Relaxed structures: CsPbCl3

Biaxial strain was applied to CsPbCl3 in the (001) plane. Positive strain is tensile. The atoms and the rest of the lattice relaxed, so that the only stress is the imposed one.

CsPbCl3 (Pm-3m), unstable to distortion according to a learned potential, relaxed in AM05 (Quantum ESPRESSO):
{"group": "Pm-3m", "cell": {"a": 5.666}, "sites": [["Cl", "3c", 0, 0.5, 0.5], ["Cs", "1a", 0, 0, 0], ["Pb", "1b", 0.5, 0.5, 0.5]]}

CsPbCl3 (Pm-3m), unstable to distortion according to a learned potential, relaxed in vdW-DF-C09 (SIESTA):
{"group": "Pm-3m", "cell": {"a": 5.614}, "sites": [["Cl", "3c", 0, 0.5, 0.5], ["Cs", "1a", 0, 0, 0], ["Pb", "1b", 0.5, 0.5, 0.5]]}

CsPbCl3 (Pm-3m), -1% biaxial strain in the (001) plane, relaxed in r2SCAN (VASP):
{"group": "P4/mmm", "cell": {"a": 5.61, "c": 5.684}, "sites": [["Cl", "1c", 0.5, 0.5, 0], ["Cl", "2e", 0, 0.5, 0.5], ["Cs", "1a", 0, 0, 0], ["Pb", "1d", 0.5, 0.5, 0.5]]}

CsPbCl3 (Pm-3m), -1% biaxial strain in the (001) plane, relaxed in PBEsol (VASP):
{"group": "P4/mmm", "cell": {"a": 5.557, "c": 5.629}, "sites": [["Cl", "1c", 0.5, 0.5, 0], ["Cl", "2e", 0, 0.5, 0.5], ["Cs", "1a", 0, 0, 0], ["Pb", "1d", 0.5, 0.5, 0.5]]}

CsPbCl3 (Pm-3m), -1% biaxial strain in the (001) plane, relaxed in vdW-DF-C09 (SIESTA):
{"group": "P4/mmm", "cell": {"a": 5.558, "c": 5.629}, "sites": [["Cl", "1c", 0.5, 0.5, 0], ["Cl", "2e", 0, 0.5, 0.5], ["Cs", "1a", 0, 0, 0], ["Pb", "1d", 0.5, 0.5, 0.5]]}

CsPbCl3 (Pm-3m), -0.5% biaxial strain in the (001) plane, relaxed in r2SCAN (VASP):
{"group": "P4/mmm", "cell": {"a": 5.639, "c": 5.675}, "sites": [["Cl", "1c", 0.5, 0.5, 0], ["Cl", "2e", 0, 0.5, 0.5], ["Cs", "1a", 0, 0, 0], ["Pb", "1d", 0.5, 0.5, 0.5]]}

CsPbCl3 (Pm-3m), -0.5% biaxial strain in the (001) plane, relaxed in PBEsol (VASP):
{"group": "P4/mmm", "cell": {"a": 5.585, "c": 5.621}, "sites": [["Cl", "1c", 0.5, 0.5, 0], ["Cl", "2e", 0, 0.5, 0.5], ["Cs", "1a", 0, 0, 0], ["Pb", "1d", 0.5, 0.5, 0.5]]}

CsPbCl3 (Pm-3m), -0.5% biaxial strain in the (001) plane, relaxed in vdW-DF-C09 (SIESTA):
{"group": "P4/mmm", "cell": {"a": 5.586, "c": 5.621}, "sites": [["Cl", "1c", 0.5, 0.5, 0], ["Cl", "2e", 0, 0.5, 0.5], ["Cs", "1a", 0, 0, 0], ["Pb", "1d", 0.5, 0.5, 0.5]]}

CsPbCl3 (Pm-3m), +0.5% biaxial strain in the (001) plane, relaxed in r2SCAN (VASP):
{"group": "P4/mmm", "cell": {"a": 5.695, "c": 5.659}, "sites": [["Cl", "1c", 0.5, 0.5, 0], ["Cl", "2e", 0, 0.5, 0.5], ["Cs", "1a", 0, 0, 0], ["Pb", "1d", 0.5, 0.5, 0.5]]}

CsPbCl3 (Pm-3m), +0.5% biaxial strain in the (001) plane, relaxed in PBEsol (VASP):
{"group": "P4/mmm", "cell": {"a": 5.641, "c": 5.606}, "sites": [["Cl", "1c", 0.5, 0.5, 0], ["Cl", "2e", 0, 0.5, 0.5], ["Cs", "1a", 0, 0, 0], ["Pb", "1d", 0.5, 0.5, 0.5]]}

CsPbCl3 (Pm-3m), +0.5% biaxial strain in the (001) plane, relaxed in vdW-DF-C09 (SIESTA):
{"group": "P4/mmm", "cell": {"a": 5.642, "c": 5.607}, "sites": [["Cl", "1c", 0.5, 0.5, 0], ["Cl", "2e", 0, 0.5, 0.5], ["Cs", "1a", 0, 0, 0], ["Pb", "1d", 0.5, 0.5, 0.5]]}

CsPbCl3 (Pm-3m), +1% biaxial strain in the (001) plane, relaxed in r2SCAN (VASP):
{"group": "P4/mmm", "cell": {"a": 5.724, "c": 5.651}, "sites": [["Cl", "1c", 0.5, 0.5, 0], ["Cl", "2e", 0, 0.5, 0.5], ["Cs", "1a", 0, 0, 0], ["Pb", "1d", 0.5, 0.5, 0.5]]}

CsPbCl3 (Pm-3m), +1% biaxial strain in the (001) plane, relaxed in PBEsol (VASP):
{"group": "P4/mmm", "cell": {"a": 5.669, "c": 5.598}, "sites": [["Cl", "1c", 0.5, 0.5, 0], ["Cl", "2e", 0, 0.5, 0.5], ["Cs", "1a", 0, 0, 0], ["Pb", "1d", 0.5, 0.5, 0.5]]}

CsPbCl3 (Pm-3m), +1% biaxial strain in the (001) plane, relaxed in AM05 (Quantum ESPRESSO):
{"group": "P4/mmm", "cell": {"a": 5.722, "c": 5.649}, "sites": [["Cl", "1c", 0.5, 0.5, 0], ["Cl", "2e", 0, 0.5, 0.5], ["Cs", "1a", 0, 0, 0], ["Pb", "1d", 0.5, 0.5, 0.5]]}

CsPbCl3 (Pm-3m), +1% biaxial strain in the (001) plane, relaxed in vdW-DF-C09 (SIESTA):
{"group": "P4/mmm", "cell": {"a": 5.67, "c": 5.6}, "sites": [["Cl", "1c", 0.5, 0.5, 0], ["Cl", "2e", 0, 0.5, 0.5], ["Cs", "1a", 0, 0, 0], ["Pb", "1d", 0.5, 0.5, 0.5]]}

CsPbCl3 (Pm-3m), +1% biaxial strain in the (001) plane, other dimensions held, relaxed in r2SCAN (VASP):
{"group": "P4/mmm", "cell": {"a": 5.724, "c": 5.667}, "sites": [["Cl", "1c", 0.5, 0.5, 0], ["Cl", "2e", 0, 0.5, 0.5], ["Cs", "1a", 0, 0, 0], ["Pb", "1d", 0.5, 0.5, 0.5]]}

CsPbCl3 (Pm-3m), +1% biaxial strain in the (001) plane, other dimensions held, relaxed in PBEsol (VASP):
{"group": "P4/mmm", "cell": {"a": 5.669, "c": 5.613}, "sites": [["Cl", "1c", 0.5, 0.5, 0], ["Cl", "2e", 0, 0.5, 0.5], ["Cs", "1a", 0, 0, 0], ["Pb", "1d", 0.5, 0.5, 0.5]]}

CsPbCl3 (Pm-3m), +1% biaxial strain in the (001) plane, other dimensions held, relaxed in vdW-DF-C09 (SIESTA):
{"group": "P4/mmm", "cell": {"a": 5.67, "c": 5.614}, "sites": [["Cl", "1c", 0.5, 0.5, 0], ["Cl", "2e", 0, 0.5, 0.5], ["Cs", "1a", 0, 0, 0], ["Pb", "1d", 0.5, 0.5, 0.5]]}
